Crystal record: Zn4Se3Te (P3m1)

Zn4Se3Te was derived from Cd4Se3Te (P3m1; itself made from CdSe by substitution) by replacing Cd by Zn.

Method
The geometry is from PBEsol (GPAW, 550 eV cutoff) under symmetry constraints. Single-point runs followed with the hybrid HSE06 (VASP) and r2SCAN (VASP). Values from the machine-learned potential SevenNet-0+D3(BJ) follow a separate relaxation.

Computing times, on virtual CPUs of a shared server
Method | k-points | One run
PBEsol (GPAW) | 7×7×2 | 6.5 min on 2 CPUs
r2SCAN (VASP) | 7×7×2 | not given
HSE06 (VASP) | 4×4×1 | not given
SevenNet-0+D3(BJ) | n/a | under 1 s on 1 CPU
One run is the wall time to compute the 8-atom cell from scratch, at fixed geometry with those k-points, plus any analysis of its bands, orbitals and charges, which differs between methods.

Spin-orbit coupling is left out of the properties listed below, though the crystal holds Te.

Structure
The crystal is trigonal, P3m1 (No. 156), with a = 4.054 Å, c = 13.317 Å. Its sites are Se 1c (2/3, 1/3, 0.4455), 1c (2/3, 1/3, 0.9304), 1b (1/3, 2/3, 0.6879); Zn 1c (2/3, 1/3, 0.2628), 1b (1/3, 2/3, 0.5040), 1c (2/3, 1/3, 0.7465), 1b (1/3, 2/3, 0.9890); Te 1b (1/3, 2/3, 0.1857).

Properties
Property | Method and value
Band gap (eV) | PBEsol gives 0.51, HSE06 gives 1.61, r2SCAN gives 1.12
Formation energy (eV/atom) | PBEsol gives −0.577, SevenNet-0+D3(BJ) gives −0.591
Volume per atom (Å³) | PBEsol gives 23.69, SevenNet-0+D3(BJ) gives 24.07
Bulk modulus (GPa) | SevenNet-0+D3(BJ) gives 60
Harmonic-mean electron mass (m_e) | PBEsol gives 0.089, r2SCAN gives 0.131
Harmonic-mean hole mass (m_e) | PBEsol gives 0.25, r2SCAN gives 0.31
Highest TO phonon at Γ (cm⁻¹) | PBEsol gives 236, SevenNet-0+D3(BJ) gives 219

In PBEsol the gap is direct; the valence edge is mainly Te p; the conduction edge is mainly Zn s and Se s.

Stability
At 0 K, PBEsol finds no imaginary vibration at the zone centre.